Relaxed structures: CsSnClI2

In CsSnClI2, every Sn atom was replaced by Ge or Pb. Each began in the structure of CsSnClI2, and the atoms and the lattice relaxed within its symmetry.

CsGeClI2 (Pmmm), held on the lattice of CsSnClI2, relaxed in PBE (GPAW):
{"group": "Pmmm", "cell": {"a": 4.66, "b": 5.533, "c": 8.514}, "sites": [["Cl", "1f", 0.5, 0.5, 0], ["Cs", "1h", 0.5, 0.5, 0.5], ["Ge", "1b", 0.5, 0, 0], ["I", "2q", 0, 0, 0.2455]]}
